Relaxed structures: MgZn3STe3

In MgZn3STe3, one S atom in 4 was replaced by P, Se or Br. All runs used one cell of 32 atoms, in which the atoms and the lattice relaxed.

MgZn3STe3 (Amm2), relaxed in r2SCAN+D3(BJ):
{"group": "Amm2", "cell": {"a": 4.231, "b": 8.484, "c": 11.994}, "sites": [["Mg", "2a", 0, 0, 0.2503], ["S", "2b", 0.5, 0, 0.6254], ["Te", "2b", 0.5, 0, 0.1151], ["Te", "4d", 0, 0.2422, 0.8788], ["Zn", "2a", 0, 0, 0.7358], ["Zn", "4e", 0.5, 0.2294, 0.5079]]}

P substituting for S in MgZn3STe3 (Amm2), 1 in 4, relaxed in r2SCAN:
{"group": "Imm2", "cell": {"a": 8.54, "b": 16.857, "c": 12.144}, "sites": [["Mg", "4d", 0, 0.1256, 0.7476], ["Mg", "4d", 0, 0.3771, 0.7468], ["P", "2a", 0, 0, 0.3755], ["S", "2b", 0, 0.5, 0.3745], ["S", "4d", 0, 0.2495, 0.3747], ["Te", "2a", 0, 0, 0.8853], ["Te", "2b", 0, 0.5, 0.8896], ["Te", "4d", 0, 0.2513, 0.8853], ["Te", "8e", 0.2394, 0.3753, 0.1226], ["Te", "8e", 0.2409, 0.1256, 0.1198], ["Zn", "4c", 0.2214, 0, 0.4893], ["Zn", "4c", 0.2274, 0.5, 0.4916], ["Zn", "4d", 0, 0.1178, 0.2683], ["Zn", "4d", 0, 0.373, 0.267], ["Zn", "8e", 0.227, 0.2492, 0.4911]]}

P substituting for S in MgZn3STe3 (Amm2), 1 in 4, relaxed in PBEsol:
{"group": "Imm2", "cell": {"a": 8.494, "b": 16.681, "c": 12.065}, "sites": [["Mg", "4d", 0, 0.1259, 0.7465], ["Mg", "4d", 0, 0.3777, 0.7455], ["P", "2a", 0, 0, 0.3753], ["S", "2b", 0, 0.5, 0.3748], ["S", "4d", 0, 0.2492, 0.3745], ["Te", "2a", 0, 0, 0.8863], ["Te", "2b", 0, 0.5, 0.8917], ["Te", "4d", 0, 0.2518, 0.8864], ["Te", "8e", 0.2376, 0.3755, 0.1225], ["Te", "8e", 0.2389, 0.1258, 0.1195], ["Zn", "4c", 0.2209, 0, 0.4892], ["Zn", "4c", 0.2272, 0.5, 0.4915], ["Zn", "4d", 0, 0.1189, 0.2691], ["Zn", "4d", 0, 0.3733, 0.2678], ["Zn", "8e", 0.2265, 0.249, 0.4908]]}

P substituting for S in MgZn3STe3 (Amm2), 1 in 4, relaxed in r2SCAN+D3(BJ):
{"group": "Imm2", "cell": {"a": 8.492, "b": 16.741, "c": 12.072}, "sites": [["Mg", "4d", 0, 0.1257, 0.7473], ["Mg", "4d", 0, 0.3773, 0.7464], ["P", "2a", 0, 0, 0.3751], ["S", "2b", 0, 0.5, 0.3746], ["S", "4d", 0, 0.2493, 0.3744], ["Te", "2a", 0, 0, 0.8853], ["Te", "2b", 0, 0.5, 0.8899], ["Te", "4d", 0, 0.2515, 0.8852], ["Te", "8e", 0.2389, 0.3754, 0.1228], ["Te", "8e", 0.2404, 0.1258, 0.1199], ["Zn", "4c", 0.2211, 0, 0.4893], ["Zn", "4c", 0.2275, 0.5, 0.4916], ["Zn", "4d", 0, 0.1184, 0.2687], ["Zn", "4d", 0, 0.3732, 0.2675], ["Zn", "8e", 0.2269, 0.2491, 0.4909]]}

Se substituting for S in MgZn3STe3 (Amm2), 1 in 4, relaxed in r2SCAN:
{"group": "Imm2", "cell": {"a": 8.556, "b": 17.082, "c": 12.1}, "sites": [["Mg", "4d", 0, 0.125, 0.7501], ["Mg", "4d", 0, 0.3749, 0.7495], ["S", "2b", 0, 0.5, 0.3753], ["S", "4d", 0, 0.2503, 0.3748], ["Se", "2a", 0, 0, 0.3743], ["Te", "2a", 0, 0, 0.8846], ["Te", "2b", 0, 0.5, 0.884], ["Te", "4d", 0, 0.2503, 0.8844], ["Te", "8e", 0.2412, 0.3742, 0.123], ["Te", "8e", 0.2438, 0.1256, 0.1194], ["Zn", "4c", 0.2301, 0.5, 0.4918], ["Zn", "4c", 0.2377, 0, 0.4971], ["Zn", "4d", 0, 0.1296, 0.2596], ["Zn", "4d", 0, 0.3747, 0.2655], ["Zn", "8e", 0.2299, 0.2495, 0.4916]]}

Se substituting for S in MgZn3STe3 (Amm2), 1 in 4, relaxed in PBEsol:
{"group": "Imm2", "cell": {"a": 8.502, "b": 16.941, "c": 12.023}, "sites": [["Mg", "4d", 0, 0.1249, 0.7495], ["Mg", "4d", 0, 0.3747, 0.7491], ["S", "2b", 0, 0.5, 0.3751], ["S", "4d", 0, 0.2504, 0.3747], ["Se", "2a", 0, 0, 0.3741], ["Te", "2a", 0, 0, 0.8858], ["Te", "2b", 0, 0.5, 0.885], ["Te", "4d", 0, 0.2501, 0.8856], ["Te", "8e", 0.2398, 0.3741, 0.1227], ["Te", "8e", 0.2427, 0.1256, 0.119], ["Zn", "4c", 0.2293, 0.5, 0.4917], ["Zn", "4c", 0.2372, 0, 0.4972], ["Zn", "4d", 0, 0.1297, 0.26], ["Zn", "4d", 0, 0.3748, 0.2662], ["Zn", "8e", 0.2291, 0.2495, 0.4914]]}

Se substituting for S in MgZn3STe3 (Amm2), 1 in 4, relaxed in r2SCAN+D3(BJ):
{"group": "Imm2", "cell": {"a": 8.507, "b": 16.969, "c": 12.027}, "sites": [["Mg", "4d", 0, 0.125, 0.7499], ["Mg", "4d", 0, 0.3749, 0.7492], ["S", "2b", 0, 0.5, 0.375], ["S", "4d", 0, 0.2503, 0.3746], ["Se", "2a", 0, 0, 0.374], ["Te", "2a", 0, 0, 0.8847], ["Te", "2b", 0, 0.5, 0.8841], ["Te", "4d", 0, 0.2503, 0.8846], ["Te", "8e", 0.2409, 0.3742, 0.1231], ["Te", "8e", 0.2436, 0.1256, 0.1194], ["Zn", "4c", 0.2298, 0.5, 0.4917], ["Zn", "4c", 0.2374, 0, 0.4971], ["Zn", "4d", 0, 0.1296, 0.2599], ["Zn", "4d", 0, 0.3748, 0.266], ["Zn", "8e", 0.2296, 0.2494, 0.4915]]}

Br substituting for S in MgZn3STe3 (Amm2), 1 in 4, relaxed in r2SCAN:
{"group": "Imm2", "cell": {"a": 8.573, "b": 17.385, "c": 12.183}, "sites": [["Br", "2a", 0, 0, 0.3859], ["Mg", "4d", 0, 0.1244, 0.7493], ["Mg", "4d", 0, 0.3729, 0.7502], ["S", "2b", 0, 0.5, 0.3768], ["S", "4d", 0, 0.2547, 0.375], ["Te", "2a", 0, 0, 0.8827], ["Te", "2b", 0, 0.5, 0.8801], ["Te", "4d", 0, 0.2492, 0.8831], ["Te", "8e", 0.2392, 0.3725, 0.1232], ["Te", "8e", 0.2452, 0.126, 0.1174], ["Zn", "4c", 0.2316, 0.5, 0.4905], ["Zn", "4c", 0.2439, 0.5, 0.0099], ["Zn", "4d", 0, 0.152, 0.2461], ["Zn", "4d", 0, 0.3779, 0.2713], ["Zn", "8e", 0.2302, 0.2498, 0.4904]]}

Br substituting for S in MgZn3STe3 (Amm2), 1 in 4, relaxed in PBEsol:
{"group": "Imm2", "cell": {"a": 8.522, "b": 17.214, "c": 12.094}, "sites": [["Br", "2a", 0, 0, 0.3829], ["Mg", "4d", 0, 0.1241, 0.7487], ["Mg", "4d", 0, 0.3723, 0.7499], ["S", "2b", 0, 0.5, 0.3765], ["S", "4d", 0, 0.2545, 0.3751], ["Te", "2a", 0, 0, 0.8843], ["Te", "2b", 0, 0.5, 0.8804], ["Te", "4d", 0, 0.2487, 0.8846], ["Te", "8e", 0.2378, 0.3723, 0.123], ["Te", "8e", 0.2443, 0.1258, 0.1172], ["Zn", "4c", 0.2307, 0.5, 0.4905], ["Zn", "4c", 0.245, 0.5, 0.0089], ["Zn", "4d", 0, 0.1495, 0.248], ["Zn", "4d", 0, 0.3775, 0.2711], ["Zn", "8e", 0.2296, 0.2499, 0.4904]]}

Br substituting for S in MgZn3STe3 (Amm2), 1 in 4, relaxed in r2SCAN+D3(BJ):
{"group": "Imm2", "cell": {"a": 8.524, "b": 17.261, "c": 12.092}, "sites": [["Br", "2a", 0, 0, 0.3818], ["Mg", "4d", 0, 0.1243, 0.7489], ["Mg", "4d", 0, 0.3726, 0.7494], ["S", "2b", 0, 0.5, 0.3763], ["S", "4d", 0, 0.2543, 0.3753], ["Te", "2a", 0, 0, 0.8828], ["Te", "2b", 0, 0.5, 0.8791], ["Te", "4d", 0, 0.249, 0.8831], ["Te", "8e", 0.2388, 0.3724, 0.123], ["Te", "8e", 0.2444, 0.1256, 0.1176], ["Zn", "4c", 0.2311, 0.5, 0.4905], ["Zn", "4c", 0.2436, 0.5, 0.0091], ["Zn", "4d", 0, 0.1487, 0.2495], ["Zn", "4d", 0, 0.3775, 0.2717], ["Zn", "8e", 0.2301, 0.25, 0.4906]]}
